Relaxed structures: Ca3YAl8

One point defect at a time was put into Ca3YAl8: Al-on-Ca antisite (next to 12 Al, 1 Ca and 3 Y); Ca vacancy (next to 12 Al, 3 Ca and 1 Y); B interstitial. The perfect cell has 36 atoms. Its lattice was held, and the atoms relaxed.

A neutral Al-on-Ca antisite (next to 12 Al, 1 Ca and 3 Y) in Ca3YAl8 (P3m1), 36-atom cell, relaxed in r2SCAN:
{"group": "P31m", "cell": {"a": 9.778, "c": 9.083}, "sites": [["Al", "1a", 0, 0, 0.0246], ["Al", "3c", 0, 0.1632, 0.3115], ["Al", "3c", 0, 0.3325, 0.5697], ["Al", "3c", 0, 0.3361, 0.066], ["Al", "3c", 0, 0.5072, 0.8198], ["Al", "6d", 0.1627, 0.8317, 0.8229], ["Al", "6d", 0.1701, 0.5032, 0.3114], ["Ca", "1a", 0, 0, 0.6465], ["Ca", "2b", "1/3", "2/3", 0.6303], ["Ca", "2b", "1/3", "2/3", 0.9994], ["Ca", "3c", 0, 0.6684, 0.5006], ["Y", "3c", 0, 0.6768, 0.1302]]}

A neutral Al-on-Ca antisite (next to 12 Al, 1 Ca and 3 Y) in Ca3YAl8 (P3m1), 36-atom cell, relaxed in PBEsol:
{"group": "P31m", "cell": {"a": 9.726, "c": 9.035}, "sites": [["Al", "1a", 0, 0, 0.9802], ["Al", "3c", 0, 0.4927, 0.1803], ["Al", "3c", 0, 0.6631, 0.9335], ["Al", "3c", 0, 0.6674, 0.4302], ["Al", "3c", 0, 0.8368, 0.6877], ["Al", "6d", 0.1625, 0.3311, 0.1768], ["Al", "6d", 0.1703, 0.6665, 0.6886], ["Ca", "1a", 0, 0, 0.3542], ["Ca", "2b", "1/3", "2/3", 0.0005], ["Ca", "2b", "1/3", "2/3", 0.3696], ["Ca", "3c", 0, 0.3316, 0.4997], ["Y", "3c", 0, 0.3231, 0.8696]]}

A neutral Ca vacancy (next to 12 Al, 3 Ca and 1 Y) in Ca3YAl8 (P3m1), 36-atom cell, relaxed in r2SCAN:
{"group": "P31m", "cell": {"a": 9.778, "c": 9.083}, "sites": [["Al", "3c", 0, 0.4945, 0.3131], ["Al", "3c", 0, 0.6613, 0.5677], ["Al", "3c", 0, 0.6665, 0.0685], ["Al", "3c", 0, 0.8386, 0.8246], ["Al", "6d", 0.1653, 0.335, 0.314], ["Al", "6d", 0.17, 0.6654, 0.8187], ["Ca", "2b", "1/3", "2/3", 0.5016], ["Ca", "3c", 0, 0.317, 0.6273], ["Ca", "3c", 0, 0.331, 0.9992], ["Y", "1a", 0, 0, 0.1609], ["Y", "2b", "1/3", "2/3", 0.1334]]}

A neutral Ca vacancy (next to 12 Al, 3 Ca and 1 Y) in Ca3YAl8 (P3m1), 36-atom cell, relaxed in PBEsol:
{"group": "P31m", "cell": {"a": 9.726, "c": 9.035}, "sites": [["Al", "3c", 0, 0.1613, 0.1756], ["Al", "3c", 0, 0.3335, 0.9314], ["Al", "3c", 0, 0.3384, 0.4321], ["Al", "3c", 0, 0.5056, 0.687], ["Al", "6d", 0.1648, 0.83, 0.6861], ["Al", "6d", 0.1702, 0.5049, 0.181], ["Ca", "2b", "1/3", "2/3", 0.4986], ["Ca", "3c", 0, 0.669, 0.0009], ["Ca", "3c", 0, 0.6828, 0.3727], ["Y", "1a", 0, 0, 0.8394], ["Y", "2b", "1/3", "2/3", 0.8665]]}

A neutral B interstitial in Ca3YAl8 (P3m1), 36-atom cell, relaxed in r2SCAN:
{"group": "P31m", "cell": {"a": 9.778, "c": 9.083}, "sites": [["Al", "1a", 0, 0, 0.0569], ["Al", "1a", 0, 0, 0.6535], ["Al", "2b", "1/3", "2/3", 0.0697], ["Al", "2b", "1/3", "2/3", 0.5679], ["Al", "3c", 0, 0.19, 0.839], ["Al", "3c", 0, 0.8269, 0.2957], ["Al", "6d", 0.1625, 0.666, 0.3153], ["Al", "6d", 0.1641, 0.5019, 0.8197], ["B", "1a", 0, 0, 0.4365], ["Ca", "3c", 0, 0.3176, 0.503], ["Ca", "3c", 0, 0.6664, 0.9998], ["Ca", "3c", 0, 0.6665, 0.6334], ["Y", "3c", 0, 0.339, 0.1335]]}

A neutral B interstitial in Ca3YAl8 (P3m1), 36-atom cell, relaxed in PBEsol:
{"group": "P31m", "cell": {"a": 9.726, "c": 9.035}, "sites": [["Al", "1a", 0, 0, 0.3481], ["Al", "1a", 0, 0, 0.9415], ["Al", "2b", "1/3", "2/3", 0.4319], ["Al", "2b", "1/3", "2/3", 0.9303], ["Al", "3c", 0, 0.1749, 0.7046], ["Al", "3c", 0, 0.8109, 0.16], ["Al", "6d", 0.1622, 0.4968, 0.6848], ["Al", "6d", 0.1636, 0.6621, 0.1802], ["B", "1a", 0, 0, 0.5658], ["Ca", "3c", 0, 0.3334, 0.3668], ["Ca", "3c", 0, 0.3338, 0.0002], ["Ca", "3c", 0, 0.6834, 0.4972], ["Y", "3c", 0, 0.6611, 0.8662]]}
